Relaxed structures: TaRu2In

Shear strain was applied to TaRu2In between [110] and [001]. The strain is the decrease of the right angle between them, in hundredths of a radian. Only the atoms relaxed in the strained cells.

TaRu2In (Fm-3m), relaxed in r2SCAN (our DFT code):
{"group": "Fm-3m", "cell": {"a": 6.329}, "sites": [["In", "4b", 0, 0, 0.5], ["Ru", "8c", 0.25, 0.25, 0.25], ["Ta", "4a", 0, 0, 0]]}

TaRu2In (Fm-3m), relaxed in PBEsol (VASP):
{"group": "Fm-3m", "cell": {"a": 6.301}, "sites": [["In", "4b", 0, 0, 0.5], ["Ru", "8c", 0.25, 0.25, 0.25], ["Ta", "4a", 0, 0, 0]]}

TaRu2In (Fm-3m), relaxed in LDA (our DFT code):
{"group": "Fm-3m", "cell": {"a": 6.254}, "sites": [["In", "4b", 0, 0, 0.5], ["Ru", "8c", 0.25, 0.25, 0.25], ["Ta", "4a", 0, 0, 0]]}

TaRu2In (Fm-3m), relaxed in HSE06 (our DFT code):
{"group": "Fm-3m", "cell": {"a": 6.309}, "sites": [["In", "4b", 0, 0, 0.5], ["Ru", "8c", 0.25, 0.25, 0.25], ["Ta", "4a", 0, 0, 0]]}

TaRu2In (Fm-3m), +2.25% shear strain between [110] and [001], relaxed in r2SCAN (our DFT code):
{"group": "C2/m", "cell": {"a": 7.669, "b": 4.475, "c": 4.476, "beta": 124.4}, "sites": [["In", "2d", 0, 0.5, 0.5], ["Ru", "4i", 0.25, 0.5, 0.2487], ["Ta", "2a", 0, 0, 0]]}

TaRu2In (Fm-3m), +2.25% shear strain between [110] and [001], relaxed in PBEsol (VASP):
{"group": "C2/m", "cell": {"a": 7.635, "b": 4.455, "c": 4.456, "beta": 124.4}, "sites": [["In", "2d", 0, 0.5, 0.5], ["Ru", "4i", 0.25, 0.5, 0.2486], ["Ta", "2a", 0, 0, 0]]}

TaRu2In (Fm-3m), +2.25% shear strain between [110] and [001], relaxed in LDA (our DFT code):
{"group": "C2/m", "cell": {"a": 7.579, "b": 4.423, "c": 4.423, "beta": 124.4}, "sites": [["In", "2d", 0, 0.5, 0.5], ["Ru", "4i", 0.25, 0.5, 0.2487], ["Ta", "2a", 0, 0, 0]]}

TaRu2In (Fm-3m), +2.25% shear strain between [110] and [001], relaxed in HSE06 (our DFT code):
{"group": "C2/m", "cell": {"a": 7.645, "b": 4.461, "c": 4.461, "beta": 124.4}, "sites": [["In", "2d", 0, 0.5, 0.5], ["Ru", "4i", 0.25, 0.5, 0.2487], ["Ta", "2a", 0, 0, 0]]}

TaRu2In (Fm-3m), +4.5% shear strain between [110] and [001], relaxed in r2SCAN (our DFT code):
{"group": "C2/m", "cell": {"a": 7.587, "b": 4.475, "c": 4.477, "beta": 123.54}, "sites": [["In", "2d", 0, 0.5, 0.5], ["Ru", "4i", 0.2499, 0.5, 0.2473], ["Ta", "2a", 0, 0, 0]]}

TaRu2In (Fm-3m), +4.5% shear strain between [110] and [001], relaxed in PBEsol (VASP):
{"group": "C2/m", "cell": {"a": 7.553, "b": 4.455, "c": 4.456, "beta": 123.54}, "sites": [["In", "2d", 0, 0.5, 0.5], ["Ru", "4i", 0.2499, 0.5, 0.2473], ["Ta", "2a", 0, 0, 0]]}

TaRu2In (Fm-3m), +4.5% shear strain between [110] and [001], relaxed in LDA (our DFT code):
{"group": "C2/m", "cell": {"a": 7.498, "b": 4.423, "c": 4.424, "beta": 123.54}, "sites": [["In", "2d", 0, 0.5, 0.5], ["Ru", "4i", 0.2499, 0.5, 0.2473], ["Ta", "2a", 0, 0, 0]]}

TaRu2In (Fm-3m), +4.5% shear strain between [110] and [001], relaxed in HSE06 (our DFT code):
{"group": "C2/m", "cell": {"a": 7.563, "b": 4.461, "c": 4.462, "beta": 123.54}, "sites": [["In", "2d", 0, 0.5, 0.5], ["Ru", "4i", 0.2499, 0.5, 0.2474], ["Ta", "2a", 0, 0, 0]]}

TaRu2In (Fm-3m), +6.75% shear strain between [110] and [001], relaxed in r2SCAN (our DFT code):
{"group": "C2/m", "cell": {"a": 7.505, "b": 4.475, "c": 4.478, "beta": 122.67}, "sites": [["In", "2d", 0, 0.5, 0.5], ["Ru", "4i", 0.2498, 0.5, 0.2459], ["Ta", "2a", 0, 0, 0]]}

TaRu2In (Fm-3m), +6.75% shear strain between [110] and [001], relaxed in PBEsol (VASP):
{"group": "C2/m", "cell": {"a": 7.472, "b": 4.455, "c": 4.458, "beta": 122.67}, "sites": [["In", "2d", 0, 0.5, 0.5], ["Ru", "4i", 0.2498, 0.5, 0.2459], ["Ta", "2a", 0, 0, 0]]}

TaRu2In (Fm-3m), +6.75% shear strain between [110] and [001], relaxed in LDA (our DFT code):
{"group": "C2/m", "cell": {"a": 7.417, "b": 4.423, "c": 4.425, "beta": 122.67}, "sites": [["In", "2d", 0, 0.5, 0.5], ["Ru", "4i", 0.2498, 0.5, 0.246], ["Ta", "2a", 0, 0, 0]]}

TaRu2In (Fm-3m), +6.75% shear strain between [110] and [001], relaxed in HSE06 (our DFT code):
{"group": "C2/m", "cell": {"a": 7.481, "b": 4.461, "c": 4.464, "beta": 122.67}, "sites": [["In", "2d", 0, 0.5, 0.5], ["Ru", "4i", 0.2498, 0.5, 0.246], ["Ta", "2a", 0, 0, 0]]}
